Magnetic moments of Ta5Fe4P4 (I4/m)

The starting structure is that of Nb5Pd4As4 (I4/m), with Pd replaced by Fe, Nb replaced by Ta, and As replaced by P.

Method
VASP relaxed the atoms and the lattice in PBE, with PBE PAW potentials (P, Fe_pv, Ta_pv), a 520 eV cutoff, Gaussian smearing of 0.1 eV and 8×8×8 k-points along the computed cell's own vectors. The spins are collinear and spin–orbit coupling is left out, so no moment has an orbital part. An atom's moment is the part within a sphere round it, so the atoms' moments needn't add up to the cell's. In a test, such moments on V to Ni lay typically 0.2 to 0.4 μB from measured ordered moments. In a test, a search of spin orders like the one below ended with antiparallel spins for three in four known antiferromagnets, and with parallel ones for seven in eight ferromagnets.

Computing times, on virtual CPUs of a shared server
Method | k-points | Work | Runs | Total CPU time
PBE (VASP) | 8×8×8 | 1 cell of 13 atoms, relaxed | 6 | 9.8 h
A total includes any relaxation, mostly from another method's geometry, and further runs for band edges, spin states, other properties or references, whose cells and meshes can differ.

The PBE formation energy is against the pure elements, each relaxed by the same method, and has no fitted corrections. In a test on known compounds, such values lay typically 0.05 eV per atom from measured enthalpies, and over 0.18 in one case of ten. It doesn't show whether the crystal is stable against other compounds.

Results
Property | Method and value
Net spin moment of the 13-atom cell | PBE gives 2.30 μB
Formation energy | PBE gives −0.733 eV/atom
Volume | PBE gives 13.25 Å³ per atom

In PBE the state given has parallel spins, and no gap or one of under 0.1 eV. Its spins started with sizes of 3 μB on Fe. The crystal was first relaxed from a start with parallel spins, and two other patterns of signs were then tried at that geometry. The first state is the one given. The nearest other had antiparallel spins that cancel, and lay within 1 meV per atom of Fe of it, above or below. So small a difference leaves the true order open. The relaxation kept the symmetry of the atoms and their starting spins. Any distortions of under 0.02 Å were then averaged out.

Structure
The crystal is tetragonal (I4/m). Its 13-atom cell in JSON:
{"lattice_angstrom": [[0.0, 0.0, -3.5348], [4.9366, -4.9366, -1.7674], [-4.9366, -4.9366, 1.7674]], "species": ["P", "P", "P", "P", "Fe", "Fe", "Fe", "Fe", "Ta", "Ta", "Ta", "Ta", "Ta"], "fractional": [[0.9438, 0.7955, 0.6832], [0.0562, 0.2045, 0.3168], [0.2607, 0.6832, 0.2045], [0.7393, 0.3168, 0.7955], [0.5764, 0.3184, 0.4712], [0.1052, 0.4712, 0.6816], [0.4236, 0.6816, 0.5288], [0.8948, 0.5288, 0.3184], [0.37, 0.329, 0.069], [0.63, 0.671, 0.931], [0.0, 0.0, 0.0], [0.699, 0.931, 0.329], [0.301, 0.069, 0.671]]}

Spin moments in μB, in the same order of atoms:
PBE: −0.01 −0.01 −0.01 −0.01 0.61 0.61 0.61 0.61 −0.01 −0.01 −0.03 −0.01 −0.01